Relaxed structures: InHF2

In InHF2, one In atom in 8 was replaced by Ti, Zr or Sn. All runs used one cell of 32 atoms, in which the atoms and the lattice relaxed.

InHF2 (P4/mmm), relaxed in PBE (Quantum ESPRESSO):
{"group": "P4/mmm", "cell": {"a": 4.25, "c": 3.701}, "sites": [["F", "2f", 0, 0.5, 0], ["H", "1b", 0, 0, 0.5], ["In", "1a", 0, 0, 0]]}

Ti substituting for In in InHF2 (P4/mmm), 1 in 8, relaxed in PBE (Quantum ESPRESSO):
{"group": "I4/mmm", "cell": {"a": 8.534, "c": 14.921}, "sites": [["F", "8i", 0, 0.2185, 0], ["F", "8j", 0, 0.2512, 0.5], ["F", "16n", 0, 0.2522, 0.2462], ["H", "4e", 0, 0, 0.1247], ["H", "4e", 0, 0, 0.374], ["H", "8g", 0, 0.5, 0.1207], ["In", "2b", 0, 0, 0.5], ["In", "4c", 0, 0.5, 0], ["In", "4d", 0, 0.5, 0.25], ["In", "4e", 0, 0, 0.2492], ["Ti", "2a", 0, 0, 0]]}

Zr substituting for In in InHF2 (P4/mmm), 1 in 8, relaxed in PBE (Quantum ESPRESSO):
{"group": "I4/mmm", "cell": {"a": 8.587, "c": 15.075}, "sites": [["F", "8i", 0, 0.2317, 0], ["F", "8j", 0, 0.2513, 0.5], ["F", "16n", 0, 0.2516, 0.2487], ["H", "4e", 0, 0, 0.1317], ["H", "4e", 0, 0, 0.376], ["H", "8g", 0, 0.5, 0.1212], ["In", "2b", 0, 0, 0.5], ["In", "4c", 0, 0.5, 0], ["In", "4d", 0, 0.5, 0.25], ["In", "4e", 0, 0, 0.254], ["Zr", "2a", 0, 0, 0]]}

Sn substituting for In in InHF2 (P4/mmm), 1 in 8, relaxed in PBE (Quantum ESPRESSO):
{"group": "I4/mmm", "cell": {"a": 8.532, "c": 14.966}, "sites": [["F", "8i", 0, 0.2444, 0], ["F", "8j", 0, 0.2497, 0.5], ["F", "16n", 0, 0.2485, 0.2424], ["H", "4e", 0, 0, 0.1196], ["H", "4e", 0, 0, 0.376], ["H", "8g", 0, 0.5, 0.1242], ["In", "2b", 0, 0, 0.5], ["In", "4c", 0, 0.5, 0], ["In", "4d", 0, 0.5, 0.25], ["In", "4e", 0, 0, 0.2536], ["Sn", "2a", 0, 0, 0]]}
